Hf12CoPt3 (Fm-3)

This crystal was derived from V3Pd (Pm-3n) by replacing V by Hf, then replacing Pd by Pt, then replacing 25% of the Pt by Co in an ordered pattern.

The geometry is from r2SCAN (VASP, 450 eV cutoff) under symmetry constraints. Values from PBEsol (VASP), the machine-learned potential MACE-MPA-0 and BEEF-vdW (VASP) follow a separate relaxation.

Computing times, on virtual CPUs of a shared Intel Xeon server
Method | k-points | One run
r2SCAN (VASP) | 6×6×6 | 5.4 min on 16 CPUs
PBEsol (VASP) | 6×6×6 | 2.9 min on 8 CPUs
BEEF-vdW (VASP) | 6×6×6 | 4.3 min on 8 CPUs
MACE-MPA-0 | n/a | under 1 s on 1 CPU
One run is the wall time to compute the 16-atom cell from scratch, at fixed geometry with those k-points, plus any analysis of its bands, orbitals and charges, which differs between methods.

The properties listed below are for a state with no moment on Co. BEEF-vdW is a GGA with nonlocal correlation for dispersion forces, fitted with surface chemistry in mind. The density of states is a broadened average over interpolated bands, and can be 20% or more from the value at the Fermi level itself.

data_Hf12CoPt3
_symmetry_space_group_name_H-M 'Fm-3'
_symmetry_Int_Tables_number 202
_cell_length_a 10.698
_cell_length_b 10.698
_cell_length_c 10.698
_cell_angle_alpha 90
_cell_angle_beta 90
_cell_angle_gamma 90
loop_
_atom_site_label
_atom_site_fract_x
_atom_site_fract_y
_atom_site_fract_z
Hf1 0 0.1246 0.2476
Co1 0 0 0
Pt1 0 0 0.5
Pt2 0.25 0.25 0.25

Method | Formation energy (eV/atom) | Volume per atom (Å³) | Bulk modulus (GPa) | Density of states within 0.4 eV of E_F (states/eV per atom)
r2SCAN | −0.397 | 19.13 | n/a | 1.06
PBEsol | −0.412 | 18.69 | n/a | 1.09
MACE-MPA-0 | −0.371 | 19.57 | 128 | n/a
BEEF-vdW | −0.350 | 19.61 | n/a | 1.16

It has no band gap in r2SCAN, and the states at the Fermi level are mainly Hf d.

At 0 K, MACE-MPA-0 finds it unstable, with imaginary vibration at the zone centre (down to 61i cm⁻¹).